Relaxed structures: In2Ga2SSe3

In In2Ga2SSe3, every In atom was replaced by Ag, Au or Tl. Each began in the structure of In2Ga2SSe3, and the atoms and the lattice relaxed within its symmetry.

Ag2Ga2SSe3 (P3m1), unstable to distortion according to a learned potential, relaxed in PBE+D3(BJ) (VASP):
{"group": "P3m1", "cell": {"a": 3.8, "c": 15.691}, "sites": [["Ag", "1b", "1/3", "2/3", 0.6595], ["Ag", "1b", "1/3", "2/3", 0.8369], ["Ga", "1c", "2/3", "1/3", 0.1763], ["Ga", "1c", "2/3", "1/3", 0.3328], ["S", "1b", "1/3", "2/3", 0.3953], ["Se", "1b", "1/3", "2/3", 0.1024], ["Se", "1c", "2/3", "1/3", 0.585], ["Se", "1c", "2/3", "1/3", 0.9118]]}

Au2Ga2SSe3 (P3m1), unstable to distortion according to a learned potential, relaxed in PBE+D3(BJ) (VASP):
{"group": "P3m1", "cell": {"a": 3.934, "c": 15.05}, "sites": [["Au", "1b", "1/3", "2/3", 0.6541], ["Au", "1b", "1/3", "2/3", 0.8406], ["Ga", "1c", "2/3", "1/3", 0.1739], ["Ga", "1c", "2/3", "1/3", 0.3375], ["S", "1b", "1/3", "2/3", 0.3978], ["Se", "1b", "1/3", "2/3", 0.1011], ["Se", "1c", "2/3", "1/3", 0.5953], ["Se", "1c", "2/3", "1/3", 0.8996]]}

Ag2Ga2SSe3 (P3m1), held on the lattice of In2Ga2SSe3, relaxed in PBE+D3(BJ) (VASP):
{"group": "P3m1", "cell": {"a": 3.852, "c": 16.256}, "sites": [["Ag", "1b", "1/3", "2/3", 0.6612], ["Ag", "1b", "1/3", "2/3", 0.8359], ["Ga", "1c", "2/3", "1/3", 0.178], ["Ga", "1c", "2/3", "1/3", 0.3302], ["S", "1b", "1/3", "2/3", 0.3898], ["Se", "1b", "1/3", "2/3", 0.1075], ["Se", "1c", "2/3", "1/3", 0.5923], ["Se", "1c", "2/3", "1/3", 0.905]]}
